Relaxed structures: Cd2Zn3SeSTe3

The S and Se atoms of Cd2Zn3SeSTe3 were arranged in different patterns on the sites that they share. All patterns used one cell of 20 atoms with 4 of these sites, and the atoms and the lattice relaxed.

Cd2Zn3SeSTe3 (Cm), Cm order with 67% unlike pairs, relaxed in r2SCAN (VASP):
{"group": "Cm", "cell": {"a": 35.254, "b": 4.288, "c": 7.417, "beta": 94.1}, "sites": [["Cd", "2a", 0.2472, 0.5, 0.241], ["Cd", "2a", 0.2499, 0, 0.7585], ["Cd", "2a", 0.4492, 0, 0.1503], ["Cd", "2a", 0.4513, 0.5, 0.6479], ["S", "2a", 0.2241, 0, 0.074], ["S", "2a", 0.3229, 0, 0.7747], ["Se", "2a", 0.2246, 0.5, 0.5761], ["Se", "2a", 0.3225, 0.5, 0.2727], ["Te", "2a", 0.0291, 0.5, 0.1761], ["Te", "2a", 0.0309, 0, 0.676], ["Te", "2a", 0.1306, 0, 0.3759], ["Te", "2a", 0.1309, 0.5, 0.881], ["Te", "2a", 0.4154, 0, 0.474], ["Te", "2a", 0.4155, 0.5, 0.9676], ["Zn", "2a", 0.0557, 0, 0.3486], ["Zn", "2a", 0.056, 0.5, 0.8541], ["Zn", "2a", 0.1552, 0.5, 0.5548], ["Zn", "2a", 0.1579, 0, 0.0532], ["Zn", "2a", 0.3402, 0, 0.4568], ["Zn", "2a", 0.3409, 0.5, 0.9368]]}

Cd2Zn3SeSTe3 (Cm), Cm order with 67% unlike pairs, relaxed in PBEsol (VASP):
{"group": "Cm", "cell": {"a": 34.963, "b": 4.26, "c": 7.359, "beta": 94.13}, "sites": [["Cd", "2a", 0.0486, 0, 0.3518], ["Cd", "2a", 0.051, 0.5, 0.8489], ["Cd", "2a", 0.2501, 0.5, 0.2418], ["Cd", "2a", 0.2525, 0, 0.7591], ["S", "2a", 0.1771, 0.5, 0.224], ["S", "2a", 0.2755, 0.5, 0.9258], ["Se", "2a", 0.1771, 0, 0.7261], ["Se", "2a", 0.2753, 0, 0.4244], ["Te", "2a", 0.0844, 0, 0.032], ["Te", "2a", 0.0846, 0.5, 0.5249], ["Te", "2a", 0.3692, 0, 0.1204], ["Te", "2a", 0.3694, 0.5, 0.6263], ["Te", "2a", 0.4692, 0.5, 0.3237], ["Te", "2a", 0.4711, 0, 0.8235], ["Zn", "2a", 0.1592, 0, 0.0632], ["Zn", "2a", 0.16, 0.5, 0.5408], ["Zn", "2a", 0.3419, 0.5, 0.9491], ["Zn", "2a", 0.3451, 0, 0.4473], ["Zn", "2a", 0.4442, 0, 0.1459], ["Zn", "2a", 0.4444, 0.5, 0.6509]]}

Cd2Zn3SeSTe3 (Cm), Cm order with 56% unlike pairs, relaxed in r2SCAN (VASP):
{"group": "Cm", "cell": {"a": 35.251, "b": 4.288, "c": 7.42, "beta": 94.08}, "sites": [["Cd", "2a", 0.2481, 0.5, 0.2599], ["Cd", "2a", 0.2489, 0, 0.7418], ["Cd", "2a", 0.4496, 0, 0.1505], ["Cd", "2a", 0.4509, 0.5, 0.6509], ["S", "2a", 0.2243, 0.5, 0.5786], ["S", "2a", 0.3221, 0, 0.7742], ["Se", "2a", 0.2244, 0, 0.0736], ["Se", "2a", 0.3233, 0.5, 0.279], ["Te", "2a", 0.0297, 0.5, 0.1787], ["Te", "2a", 0.0303, 0, 0.6788], ["Te", "2a", 0.1305, 0.5, 0.8769], ["Te", "2a", 0.1311, 0, 0.3804], ["Te", "2a", 0.415, 0.5, 0.9701], ["Te", "2a", 0.416, 0, 0.4749], ["Zn", "2a", 0.0557, 0.5, 0.8543], ["Zn", "2a", 0.0559, 0, 0.3541], ["Zn", "2a", 0.1552, 0, 0.0536], ["Zn", "2a", 0.1578, 0.5, 0.5544], ["Zn", "2a", 0.3402, 0.5, 0.9382], ["Zn", "2a", 0.341, 0, 0.4617]]}

Cd2Zn3SeSTe3 (Cm), Cm order with 56% unlike pairs, relaxed in PBEsol (VASP):
{"group": "Cm", "cell": {"a": 34.968, "b": 4.259, "c": 7.361, "beta": 94.12}, "sites": [["Cd", "2a", 0.0492, 0, 0.3476], ["Cd", "2a", 0.0504, 0.5, 0.8484], ["Cd", "2a", 0.2509, 0.5, 0.2573], ["Cd", "2a", 0.2518, 0, 0.7395], ["S", "2a", 0.1778, 0.5, 0.2258], ["S", "2a", 0.2753, 0, 0.4204], ["Se", "2a", 0.1765, 0, 0.7215], ["Se", "2a", 0.2755, 0.5, 0.9258], ["Te", "2a", 0.084, 0.5, 0.524], ["Te", "2a", 0.085, 0, 0.0284], ["Te", "2a", 0.3689, 0.5, 0.6194], ["Te", "2a", 0.3697, 0, 0.1239], ["Te", "2a", 0.4699, 0.5, 0.3224], ["Te", "2a", 0.4704, 0, 0.8222], ["Zn", "2a", 0.1591, 0.5, 0.5391], ["Zn", "2a", 0.1601, 0, 0.0625], ["Zn", "2a", 0.3419, 0, 0.4456], ["Zn", "2a", 0.345, 0.5, 0.9472], ["Zn", "2a", 0.4441, 0.5, 0.647], ["Zn", "2a", 0.4445, 0, 0.1472]]}

Cd2Zn3SeSTe3 (Cm), relaxed in r2SCAN (VASP):
{"group": "Cm", "cell": {"a": 7.42, "b": 4.289, "c": 17.733, "beta": 97.98}, "sites": [["Cd", "2a", 0.2988, 0, 0.9017], ["Cd", "2a", 0.495, 0, 0.4912], ["S", "2a", 0.147, 0, 0.4475], ["Se", "2a", 0.0476, 0.5, 0.6428], ["Te", "2a", 0.2518, 0.5, 0.2632], ["Te", "2a", 0.3515, 0, 0.0614], ["Te", "2a", 0.4423, 0.5, 0.832], ["Zn", "2a", 0.1023, 0, 0.3151], ["Zn", "2a", 0.202, 0.5, 0.1131], ["Zn", "2a", 0.3944, 0.5, 0.6819]]}

Cd2Zn3SeSTe3 (Cm), relaxed in PBEsol (VASP):
{"group": "Cm", "cell": {"a": 7.36, "b": 4.26, "c": 17.588, "beta": 97.93}, "sites": [["Cd", "2a", 0.2985, 0, 0.9017], ["Cd", "2a", 0.4953, 0, 0.4913], ["S", "2a", 0.1474, 0, 0.4479], ["Se", "2a", 0.0453, 0.5, 0.6431], ["Te", "2a", 0.253, 0.5, 0.263], ["Te", "2a", 0.3526, 0, 0.0611], ["Te", "2a", 0.4419, 0.5, 0.8321], ["Zn", "2a", 0.1038, 0, 0.3151], ["Zn", "2a", 0.2034, 0.5, 0.1128], ["Zn", "2a", 0.3914, 0.5, 0.6818]]}
